Orthorhombic Sn3MoSe8 from first principles

This crystal was modelled from W3MoSe8 (Pmm2; itself made from WSe2 by substitution) by replacing W by Sn.

How was it computed?
VASP relaxed the cell in rev-vdW-DF2, with PBE PAW potentials (Se, Mo_sv, Sn_d), a 450 eV cutoff, Gaussian smearing of 0.1 eV. That geometry also served for LAK (VASP).

Computing times, on virtual CPUs of a shared server
Method | k-points | One run
rev-vdW-DF2 (VASP) | 9×2×5 | 2.4 min on 6 CPUs
LAK (VASP) | 9×2×5 | 6.3 min on 2 CPUs
HSE06 (VASP) | 5×1×3 | 17 min on 2 CPUs
One run is the wall time to compute the 12-atom cell from scratch, at fixed geometry with those k-points, plus any analysis of its bands, orbitals and charges, which differs between methods.

The cell's proportions changed by 29% as it relaxed. The density of states is a broadened average over interpolated bands, and can be 20% or more from the value at the Fermi level itself.

Where are the atoms?
The crystal is orthorhombic (Pmm2). Its primitive cell in POSCAR format:
Sn3MoSe8
1.0
3.7076 0 0
0 11.7277 0
0 0 6.7162
Se Mo Sn
8 1 3
Direct
0.5 0.8614 0.087
0 0.3498 0.3628
0.5 0.1386 0.087
0 0.6502 0.3628
0 0.8649 0.6687
0.5 0.3523 0.8747
0 0.1351 0.6687
0.5 0.6477 0.8747
0.5 0 0.8041
0 0 0.3182
0.5 0.5 0.2015
0 0.5 0.6899

What does the calculation predict?
Property | rev-vdW-DF2 | LAK
Formation energy (eV/atom) | −0.199 | n/a
Volume per atom (Å³) | 24.34 | n/a
Density of states within 0.4 eV of E_F (states/eV per atom) | 0.40 | 0.27

It has no band gap in rev-vdW-DF2, and the states at the Fermi level are mainly Se p and Mo d. With 12×3×7 k-points in place of 9×2×5, rev-vdW-DF2 gives a density of states within 0.4 eV of E_F of 0.47 states/eV per atom.